Relaxed structures: Al4Sb3As

In Al4Sb3As, one Sb atom in 12 was replaced by Si, Ge or Te. All runs used one cell of 32 atoms, in which the atoms and the lattice relaxed.

Si substituting for Sb in Al4Sb3As (P-43m), 1 in 12, relaxed in PBEsol (VASP):
{"group": "I-42m", "cell": {"a": 12.024, "c": 12.042}, "sites": [["Al", "8i", 0.1203, 0.1203, 0.8895], ["Al", "8i", 0.1314, 0.1314, 0.38], ["Al", "16j", 0.1308, 0.3689, 0.1208], ["As", "8i", 0.2476, 0.2476, 0.9989], ["Sb", "2b", 0, 0, 0.5], ["Sb", "4c", 0, 0.5, 0], ["Sb", "16j", 0.0015, 0.2477, 0.7516], ["Si", "2a", 0, 0, 0]]}

Ge substituting for Sb in Al4Sb3As (P-43m), 1 in 12, relaxed in PBEsol (VASP):
{"group": "I-42m", "cell": {"a": 12.035, "c": 12.041}, "sites": [["Al", "8i", 0.1214, 0.1214, 0.8888], ["Al", "8i", 0.1311, 0.1311, 0.3798], ["Al", "16j", 0.1308, 0.369, 0.1207], ["As", "8i", 0.248, 0.248, 0.999], ["Ge", "2a", 0, 0, 0], ["Sb", "2b", 0, 0, 0.5], ["Sb", "4c", 0, 0.5, 0], ["Sb", "16j", 0.0013, 0.248, 0.7516]]}

Te substituting for Sb in Al4Sb3As (P-43m), 1 in 12, relaxed in PBEsol (VASP):
{"group": "I-42m", "cell": {"a": 12.156, "c": 12.007}, "sites": [["Al", "8i", 0.1296, 0.1296, 0.3806], ["Al", "8i", 0.1344, 0.1344, 0.8779], ["Al", "16j", 0.1292, 0.3694, 0.62], ["As", "8i", 0.2491, 0.2491, 0.5013], ["Sb", "2b", 0, 0, 0.5], ["Sb", "4c", 0, 0.5, 0], ["Sb", "16j", 0.0013, 0.2497, 0.2493], ["Te", "2a", 0, 0, 0]]}
